Relaxed structures: MnFeCoNi

In MnFeCoNi, every Mn atom was replaced by Ti, Cr, Pd or Hf. Each began in the structure of MnFeCoNi, and the atoms and the lattice relaxed within its symmetry.

PdFeCoNi (Pmm2), spin-polarized, relaxed in PBEsol (VASP):
{"group": "Pmm2", "cell": {"a": 2.601, "b": 3.446, "c": 5.262}, "sites": [["Co", "1d", 0.5, 0.5, 0.2672], ["Fe", "1a", 0, 0, 0.5013], ["Ni", "1d", 0.5, 0.5, 0.7308], ["Pd", "1a", 0, 0, 0.0007]]}

TiFeCoNi (Pmm2), held on the lattice of MnFeCoNi, spin-polarized, relaxed in PBEsol (VASP):
{"group": "Pmm2", "cell": {"a": 2.437, "b": 3.474, "c": 4.886}, "sites": [["Co", "1d", 0.5, 0.5, 0.2692], ["Fe", "1a", 0, 0, 0.4919], ["Ni", "1d", 0.5, 0.5, 0.7374], ["Ti", "1a", 0, 0, 0.0015]]}
